Relaxed structures: Zn2SeTe

Biaxial strain was applied to Zn2SeTe in the (0001) plane. Positive strain is tensile. Indices refer to the conventional cell of the ordered crystal (R3m). On the cubic axes of the simpler crystal in which Se and Te aren't told apart, (0001) is of the type {111}. The atoms and the rest of the lattice relaxed, so that the only stress is the imposed one.

Zn2SeTe (R3m), relaxed in PBEsol+D3(BJ) (GPAW):
{"group": "R3m", "cell": {"a": 4.09, "c": 20.021}, "sites": [["Se", "3a", 0, 0, 0.8743], ["Te", "3a", 0, 0, 0.3759], ["Zn", "3a", 0, 0, 0.5052], ["Zn", "3a", 0, 0, 0.9946]]}

Zn2SeTe (R3m), relaxed in LDA (SIESTA):
{"group": "R3m", "cell": {"a": 4.136, "c": 20.231}, "sites": [["Se", "3a", 0, 0, 0.1259], ["Te", "3a", 0, 0, 0.6241], ["Zn", "3a", 0, 0, 0.0058], ["Zn", "3a", 0, 0, 0.4942]]}

Zn2SeTe (R3m), +0.5% biaxial strain in the (0001) plane, relaxed in PBEsol (VASP):
{"group": "R3m", "cell": {"a": 4.166, "c": 20.221}, "sites": [["Se", "3a", 0, 0, 0.1257], ["Te", "3a", 0, 0, 0.6246], ["Zn", "3a", 0, 0, 0.0051], ["Zn", "3a", 0, 0, 0.4947]]}

Zn2SeTe (R3m), +0.5% biaxial strain in the (0001) plane, relaxed in LDA (SIESTA):
{"group": "R3m", "cell": {"a": 4.157, "c": 20.153}, "sites": [["Se", "3a", 0, 0, 0.8738], ["Te", "3a", 0, 0, 0.3756], ["Zn", "3a", 0, 0, 0.5061], ["Zn", "3a", 0, 0, 0.9945]]}

Zn2SeTe (R3m), +1% biaxial strain in the (0001) plane, relaxed in PBEsol (VASP):
{"group": "R3m", "cell": {"a": 4.186, "c": 20.158}, "sites": [["Se", "3a", 0, 0, 0.8741], ["Te", "3a", 0, 0, 0.3752], ["Zn", "3a", 0, 0, 0.5055], ["Zn", "3a", 0, 0, 0.9952]]}

Zn2SeTe (R3m), +1% biaxial strain in the (0001) plane, relaxed in LDA (SIESTA):
{"group": "R3m", "cell": {"a": 4.178, "c": 20.077}, "sites": [["Se", "3a", 0, 0, 0.1264], ["Te", "3a", 0, 0, 0.6247], ["Zn", "3a", 0, 0, 0.0053], ["Zn", "3a", 0, 0, 0.4937]]}

Zn2SeTe (R3m), +1.5% biaxial strain in the (0001) plane, relaxed in PBEsol (VASP):
{"group": "R3m", "cell": {"a": 4.207, "c": 20.096}, "sites": [["Se", "3a", 0, 0, 0.126], ["Te", "3a", 0, 0, 0.6251], ["Zn", "3a", 0, 0, 0.0046], ["Zn", "3a", 0, 0, 0.4943]]}

Zn2SeTe (R3m), +1.5% biaxial strain in the (0001) plane, relaxed in PBEsol+D3(BJ) (GPAW):
{"group": "R3m", "cell": {"a": 4.152, "c": 19.816}, "sites": [["Se", "3a", 0, 0, 0.1264], ["Te", "3a", 0, 0, 0.625], ["Zn", "3a", 0, 0, 0.0045], ["Zn", "3a", 0, 0, 0.4941]]}

Zn2SeTe (R3m), +1.5% biaxial strain in the (0001) plane, relaxed in r2SCAN (GPAW):
{"group": "R3m", "cell": {"a": 4.22, "c": 20.167}, "sites": [["Se", "3a", 0, 0, 0.1258], ["Te", "3a", 0, 0, 0.6252], ["Zn", "3a", 0, 0, 0.0045], ["Zn", "3a", 0, 0, 0.4946]]}

Zn2SeTe (R3m), +1.5% biaxial strain in the (0001) plane, relaxed in LDA (SIESTA):
{"group": "R3m", "cell": {"a": 4.198, "c": 20.002}, "sites": [["Se", "3a", 0, 0, 0.1267], ["Te", "3a", 0, 0, 0.6249], ["Zn", "3a", 0, 0, 0.005], ["Zn", "3a", 0, 0, 0.4934]]}

Zn2SeTe (R3m), +1.5% biaxial strain in the (0001) plane, other dimensions held, relaxed in PBEsol (VASP):
{"group": "R3m", "cell": {"a": 4.207, "c": 20.287}, "sites": [["Se", "3a", 0, 0, 0.1257], ["Te", "3a", 0, 0, 0.6249], ["Zn", "3a", 0, 0, 0.0048], ["Zn", "3a", 0, 0, 0.4947]]}

Zn2SeTe (R3m), +1.5% biaxial strain in the (0001) plane, other dimensions held, relaxed in LDA (SIESTA):
{"group": "R3m", "cell": {"a": 4.198, "c": 20.223}, "sites": [["Se", "3a", 0, 0, 0.1262], ["Te", "3a", 0, 0, 0.6247], ["Zn", "3a", 0, 0, 0.0052], ["Zn", "3a", 0, 0, 0.4939]]}
